Relaxed structures: Zn2SnSiN4

In Zn2SnSiN4, one Si atom in 4 was replaced by Ga, Ge or Bi. All runs used one cell of 32 atoms, in which the atoms and the lattice relaxed.

Zn2SnSiN4 (Pmn21), relaxed in r2SCAN+rVV10:
{"group": "Pmn2_1", "cell": {"a": 6.334, "b": 5.608, "c": 5.245}, "sites": [["N", "2a", 0, 0.3768, 0.8933], ["N", "2a", 0, 0.6769, 0.3331], ["N", "4b", 0.2246, 0.8228, 0.8874], ["Si", "2a", 0, 0.6735, 0.0009], ["Sn", "2a", 0, 0.3466, 0.4999], ["Zn", "4b", 0.2485, 0.1654, 0.9998]]}

Ga substituting for Si in Zn2SnSiN4 (Pmn21), 1 in 4, relaxed in r2SCAN:
32
Lattice="0 5.6629 5.2952 0 -5.6595 5.2916 6.3658 0.0017 5.2934" pbc="T T T"
Zn 1.612 0.928 2.618
Sn 0 -1.934 2.66
N 1.769 -1 3.251
N 0 1.807 3.379
Si 0 -3.799 5.271
Zn 1.614 -0.94 5.295
Zn 4.784 -0.912 5.3
Ga 0 1.835 5.292
Sn 3.184 1.959 5.302
N 0 -2.117 5.825
N 1.426 -4.636 5.861
N 4.94 1.026 5.863
N 0 3.674 5.906
N 1.557 0.922 5.951
N 3.201 -1.843 6.192
Sn 0 -1.964 7.912
Si 3.179 -1.847 7.946
Zn 4.754 0.93 7.912
Si 3.187 3.814 7.948
Zn 1.615 0.933 7.953
N 3.173 -3.516 8.522
N 1.747 -1.014 8.541
N 4.597 -0.998 8.545
N 3.193 2.145 8.524
N 4.619 4.648 8.543
N 0 1.844 8.81
Zn 1.582 -0.91 10.593
Zn 4.752 -0.939 10.588
Sn 3.182 1.961 10.596
N 4.809 0.924 11.245
N 3.165 -1.841 11.485
Zn 4.751 0.934 13.246

Ga substituting for Si in Zn2SnSiN4 (Pmn21), 1 in 4, relaxed in PBEsol:
32
Lattice="0 5.6471 5.2924 0 -5.6416 5.2865 6.3578 0.0028 5.2894" pbc="T T T"
Zn 1.61 0.928 2.613
Sn 0 -1.926 2.655
N 1.764 -0.987 3.256
N 0 1.796 3.375
Si 0 -3.789 5.268
Zn 1.611 -0.94 5.287
Zn 4.777 -0.91 5.292
Ga 0 1.83 5.288
Sn 3.178 1.951 5.299
N 0 -2.1 5.816
N 1.426 -4.63 5.864
N 4.932 1.014 5.867
N 0 3.67 5.896
N 1.551 0.912 5.954
N 3.197 -1.828 6.181
Sn 0 -1.953 7.906
Si 3.175 -1.837 7.94
Zn 1.613 0.934 7.946
Zn 4.747 0.931 7.903
Si 3.183 3.807 7.943
N 3.169 -3.513 8.51
N 1.743 -0.999 8.543
N 4.594 -0.984 8.546
N 3.189 2.131 8.513
N 4.614 4.645 8.546
N 0 1.832 8.799
Zn 1.581 -0.907 10.581
Zn 4.746 -0.937 10.576
Sn 3.18 1.954 10.588
N 4.806 0.915 11.244
N 3.16 -1.826 11.47
Zn 4.745 0.937 13.235

Ga substituting for Si in Zn2SnSiN4 (Pmn21), 1 in 4, relaxed in r2SCAN+rVV10:
32
Lattice="0 5.6472 5.2837 0 -5.6435 5.2798 6.3509 0.0018 5.2817" pbc="T T T"
Zn 1.61 0.925 2.612
Sn 0 -1.928 2.653
N 1.764 -0.995 3.246
N 0 1.8 3.37
Si 0 -3.79 5.26
Zn 1.609 -0.938 5.282
Zn 4.772 -0.909 5.286
Ga 0 1.829 5.28
Sn 3.175 1.953 5.29
N 0 -2.109 5.811
N 1.423 -4.624 5.85
N 1.552 0.917 5.941
N 4.928 1.021 5.852
N 0 3.665 5.891
N 3.193 -1.835 6.177
Sn 0 -1.956 7.895
Si 3.172 -1.841 7.928
Zn 1.611 0.931 7.936
Zn 4.741 0.927 7.893
Si 3.179 3.805 7.93
N 3.165 -3.508 8.501
N 1.743 -1.008 8.525
N 4.587 -0.993 8.528
N 3.186 2.138 8.503
N 4.608 4.637 8.527
N 0 1.837 8.79
Zn 1.579 -0.907 10.568
Zn 4.742 -0.936 10.564
Sn 3.176 1.955 10.572
N 4.799 0.919 11.223
N 3.158 -1.833 11.458
Zn 4.74 0.932 13.218

Ge substituting for Si in Zn2SnSiN4 (Pmn21), 1 in 4, relaxed in r2SCAN:
32
Lattice="0 5.6453 5.278 0 -5.641 5.2734 6.3828 0.0021 5.2757" pbc="T T T"
Zn 1.623 0.931 2.621
Sn 0 -1.935 2.663
N 1.77 -0.999 3.233
N 0 1.816 3.425
Si 0 -3.794 5.262
Zn 1.608 -0.95 5.274
Zn 4.785 -0.92 5.278
Ge 0 1.844 5.273
Sn 3.208 1.962 5.278
N 0 -2.119 5.818
N 1.428 -4.63 5.854
N 1.509 0.957 5.902
N 4.955 1.013 5.856
N 0 3.609 5.874
N 3.199 -1.833 6.164
Sn 0 -1.939 7.888
Si 3.19 -1.844 7.911
Zn 1.616 0.936 7.938
Zn 4.76 0.933 7.897
Si 3.193 3.799 7.913
N 3.189 -3.509 8.485
N 1.757 -1.007 8.506
N 4.613 -0.997 8.509
N 3.194 2.134 8.487
N 4.625 4.636 8.508
N 0 1.835 8.789
Zn 4.774 -0.948 10.55
Zn 1.597 -0.918 10.553
Sn 3.175 1.964 10.554
N 4.874 0.959 11.178
N 3.184 -1.83 11.44
Zn 4.767 0.938 13.214

Ge substituting for Si in Zn2SnSiN4 (Pmn21), 1 in 4, relaxed in PBEsol:
32
Lattice="0 5.6286 5.2756 0 -5.624 5.2707 6.3768 0.0023 5.2732" pbc="T T T"
Zn 1.622 0.931 2.618
Sn 0 -1.926 2.661
N 1.766 -0.986 3.239
N 0 1.804 3.418
Si 0 -3.785 5.261
Zn 1.607 -0.951 5.268
Zn 4.78 -0.92 5.272
Ge 0 1.837 5.271
Sn 3.204 1.953 5.275
N 0 -2.103 5.811
N 1.428 -4.626 5.859
N 1.508 0.944 5.907
N 4.948 1 5.862
N 0 3.608 5.867
N 3.197 -1.819 6.156
Sn 0 -1.929 7.884
Si 3.187 -1.836 7.908
Zn 1.614 0.937 7.932
Zn 4.755 0.934 7.891
Si 3.19 3.79 7.91
N 3.186 -3.507 8.477
N 1.755 -0.994 8.51
N 4.611 -0.984 8.512
N 3.191 2.119 8.479
N 4.622 4.632 8.512
N 0 1.822 8.78
Zn 1.597 -0.917 10.545
Zn 4.77 -0.949 10.541
Sn 3.172 1.955 10.548
N 4.868 0.946 11.18
N 3.18 -1.817 11.429
Zn 4.763 0.939 13.205

Ge substituting for Si in Zn2SnSiN4 (Pmn21), 1 in 4, relaxed in r2SCAN+rVV10:
32
Lattice="0 5.6298 5.2666 0 -5.6254 5.2618 6.3685 0.0022 5.2642" pbc="T T T"
Zn 1.62 0.928 2.615
Sn 0 -1.928 2.657
N 1.765 -0.994 3.228
N 0 1.809 3.416
Si 0 -3.784 5.251
Zn 1.604 -0.947 5.262
Zn 4.775 -0.917 5.265
Ge 0 1.838 5.262
Sn 3.2 1.955 5.266
N 1.425 -4.619 5.843
N 0 -2.111 5.804
N 4.943 1.008 5.846
N 1.506 0.952 5.892
N 0 3.601 5.86
N 3.192 -1.825 6.149
Sn 0 -1.932 7.871
Si 3.183 -1.838 7.893
Zn 1.612 0.934 7.92
Zn 4.749 0.93 7.879
Si 3.186 3.79 7.896
N 3.182 -3.501 8.465
N 1.753 -1.002 8.49
N 4.603 -0.992 8.492
N 3.187 2.126 8.467
N 4.615 4.625 8.492
N 0 1.828 8.768
Zn 1.594 -0.915 10.529
Zn 4.764 -0.945 10.526
Sn 3.168 1.957 10.531
N 4.863 0.954 11.156
N 3.176 -1.823 11.414
Zn 4.756 0.936 13.185

Bi substituting for Si in Zn2SnSiN4 (Pmn21), 1 in 4, spin-polarized, relaxed in r2SCAN:
32
Lattice="0 5.7007 5.3412 0 -5.6963 5.3365 6.4972 0.0022 5.3388" pbc="T T T"
Zn 1.694 0.933 2.584
Sn 0 -1.878 2.776
N 0 1.817 3.182
N 1.843 -0.996 3.287
Si 0 -3.812 5.292
Zn 1.718 -1.011 5.332
Zn 4.851 -0.898 5.349
Sn 3.317 1.983 5.342
Bi 0 1.833 5.354
N 0 -2.103 5.81
N 1.432 -4.644 5.874
N 5.066 1.054 5.876
N 1.798 0.822 6.087
N 0 3.905 6.06
N 3.291 -1.885 6.263
N 3.206 3.814 6.265
Sn 0 -1.921 7.897
Zn 4.804 0.935 7.923
Si 3.239 -1.874 8.017
Si 3.258 3.825 8.019
Zn 1.685 0.939 8.101
N 3.23 -3.538 8.612
N 1.778 -1.049 8.614
N 4.655 -0.994 8.626
N 3.267 2.161 8.614
N 4.719 4.65 8.617
N 0 1.877 8.861
Zn 4.779 -1.008 10.671
Zn 1.646 -0.896 10.687
Sn 3.18 1.985 10.68
N 4.7 0.824 11.426
Zn 4.812 0.941 13.44

Bi substituting for Si in Zn2SnSiN4 (Pmn21), 1 in 4, spin-polarized, relaxed in PBEsol:
32
Lattice="0 5.6827 5.3392 0 -5.6745 5.3304 6.488 0.0041 5.3348" pbc="T T T"
Zn 1.693 0.932 2.582
Sn 0 -1.868 2.772
N 0 1.804 3.174
N 1.839 -0.982 3.292
Si 0 -3.801 5.291
Zn 1.713 -1.008 5.324
Zn 4.843 -0.897 5.34
Bi 0 1.833 5.347
Sn 3.309 1.974 5.338
N 0 -2.085 5.8
N 1.433 -4.637 5.879
N 5.055 1.042 5.883
N 1.784 0.814 6.089
N 0 3.902 6.053
N 3.287 -1.867 6.251
N 3.201 3.811 6.255
Sn 0 -1.907 7.89
Zn 4.795 0.936 7.917
Si 3.234 -1.861 8.01
Si 3.254 3.818 8.015
Zn 1.679 0.943 8.093
N 3.226 -3.532 8.598
N 1.774 -1.032 8.616
N 4.649 -0.978 8.626
N 3.262 2.146 8.602
N 4.714 4.646 8.62
N 0 1.865 8.854
Zn 4.776 -1.004 10.658
Zn 1.645 -0.893 10.675
Sn 3.18 1.978 10.672
N 4.704 0.818 11.424
Zn 4.809 0.947 13.428

Bi substituting for Si in Zn2SnSiN4 (Pmn21), 1 in 4, spin-polarized, relaxed in r2SCAN+rVV10:
32
Lattice="0 5.6832 5.329 0 -5.6786 5.3241 6.4818 0.0023 5.3266" pbc="T T T"
Zn 1.692 0.929 2.577
Sn 0 -1.869 2.769
N 0 1.809 3.171
N 1.838 -0.99 3.282
Si 0 -3.802 5.28
Zn 1.713 -1.008 5.318
Zn 4.839 -0.896 5.334
Bi 0 1.826 5.341
Sn 3.308 1.975 5.329
N 0 -2.093 5.795
N 1.429 -4.632 5.862
N 5.053 1.049 5.865
N 0 3.894 6.044
N 1.793 0.817 6.077
N 3.284 -1.877 6.247
N 3.198 3.804 6.249
Sn 0 -1.913 7.879
Zn 4.79 0.931 7.904
Si 3.231 -1.866 7.998
Si 3.25 3.815 8.001
Zn 1.679 0.937 8.084
N 3.222 -3.529 8.59
N 1.773 -1.043 8.597
N 4.643 -0.988 8.609
N 3.26 2.152 8.593
N 4.708 4.638 8.599
N 0 1.871 8.84
Zn 4.769 -1.006 10.645
Zn 1.643 -0.893 10.661
Sn 3.174 1.978 10.656
N 4.689 0.819 11.404
Zn 4.803 0.94 13.411
